Relaxed structures: MgCd2ZnO4

In MgCd2ZnO4, a fraction x of the Cd atoms was replaced by Hg. Every composition used one cell of 8 atoms with 2 of these sites, and the atoms and the lattice relaxed.

MgCd2ZnO4 (Cm), relaxed in r2SCAN (our DFT code):
{"group": "Cm", "cell": {"a": 11.224, "b": 3.364, "c": 5.948, "beta": 99.75}, "sites": [["Cd", "2a", 0.0055, 0.5, 0.519], ["Cd", "2a", 0.245, 0.5, 0.2398], ["Mg", "2a", 0.2529, 0, 0.7538], ["O", "2a", 0.1723, 0, 0.0229], ["O", "2a", 0.2047, 0.5, 0.5873], ["O", "2a", 0.4307, 0, 0.8373], ["O", "2a", 0.4438, 0.5, 0.2947], ["Zn", "2a", 0.4951, 0.5, 0.9952]]}

MgCd2ZnO4 (Cm), relaxed in PBEsol (our DFT code):
{"group": "Cm", "cell": {"a": 11.214, "b": 3.365, "c": 5.926, "beta": 99.87}, "sites": [["Cd", "2a", 0.0053, 0.5, 0.5175], ["Cd", "2a", 0.2451, 0.5, 0.2408], ["Mg", "2a", 0.2528, 0, 0.7539], ["O", "2a", 0.1726, 0, 0.0253], ["O", "2a", 0.2038, 0.5, 0.5869], ["O", "2a", 0.4315, 0, 0.8367], ["O", "2a", 0.4434, 0.5, 0.2943], ["Zn", "2a", 0.4954, 0.5, 0.9947]]}

MgCd2ZnO4 (Cm), relaxed in PBEsol+D3(BJ) (VASP):
{"group": "Cm", "cell": {"a": 11.166, "b": 3.348, "c": 5.906, "beta": 99.9}, "sites": [["Cd", "2a", 0.0058, 0.5, 0.5204], ["Cd", "2a", 0.245, 0.5, 0.2394], ["Mg", "2a", 0.2528, 0, 0.7527], ["O", "2a", 0.172, 0, 0.0218], ["O", "2a", 0.205, 0.5, 0.587], ["O", "2a", 0.4306, 0, 0.8382], ["O", "2a", 0.4439, 0.5, 0.2953], ["Zn", "2a", 0.4949, 0.5, 0.9951]]}

MgCdHgZnO4 (Cm), relaxed in PBEsol (our DFT code):
{"group": "Cm", "cell": {"a": 11.195, "b": 3.359, "c": 6.045, "beta": 99.4}, "sites": [["Cd", "2a", 0.2428, 0.5, 0.2398], ["Hg", "2a", 0.0025, 0.5, 0.5244], ["Mg", "2a", 0.2519, 0, 0.7528], ["O", "2a", 0.1738, 0, 0.0237], ["O", "2a", 0.2093, 0.5, 0.5847], ["O", "2a", 0.4308, 0, 0.846], ["O", "2a", 0.4414, 0.5, 0.2835], ["Zn", "2a", 0.4974, 0.5, 0.9952]]}

MgCdHgZnO4 (Cm), relaxed in PBEsol+D3(BJ) (VASP):
{"group": "Cm", "cell": {"a": 11.131, "b": 3.336, "c": 6.036, "beta": 99.38}, "sites": [["Cd", "2a", 0.2428, 0.5, 0.2386], ["Hg", "2a", 0.0027, 0.5, 0.5278], ["Mg", "2a", 0.2516, 0, 0.7513], ["O", "2a", 0.1735, 0, 0.0202], ["O", "2a", 0.2103, 0.5, 0.584], ["O", "2a", 0.4296, 0, 0.8477], ["O", "2a", 0.4423, 0.5, 0.2847], ["Zn", "2a", 0.497, 0.5, 0.9958]]}

MgHg2ZnO4 (Cm), relaxed in PBEsol (our DFT code) (doubtful: two programs disagree under PBEsol):
{"group": "Cm", "cell": {"a": 11.257, "b": 3.357, "c": 6.121, "beta": 99.36}, "sites": [["Hg", "2a", 0.0004, 0.5, 0.5269], ["Hg", "2a", 0.2401, 0.5, 0.2447], ["Mg", "2a", 0.254, 0, 0.7513], ["O", "2a", 0.1708, 0, 0.0099], ["O", "2a", 0.2093, 0.5, 0.5896], ["O", "2a", 0.4315, 0, 0.8457], ["O", "2a", 0.4476, 0.5, 0.2859], ["Zn", "2a", 0.4963, 0.5, 0.996]]}

MgHg2ZnO4 (Cm), relaxed in PBEsol+D3(BJ) (VASP):
{"group": "Cm", "cell": {"a": 11.186, "b": 3.331, "c": 6.114, "beta": 99.38}, "sites": [["Hg", "2a", 0.0012, 0.5, 0.5321], ["Hg", "2a", 0.2406, 0.5, 0.2416], ["Mg", "2a", 0.2536, 0, 0.7488], ["O", "2a", 0.1701, 0, 0.0052], ["O", "2a", 0.2103, 0.5, 0.5873], ["O", "2a", 0.43, 0, 0.8483], ["O", "2a", 0.4485, 0.5, 0.2885], ["Zn", "2a", 0.4956, 0.5, 0.9981]]}
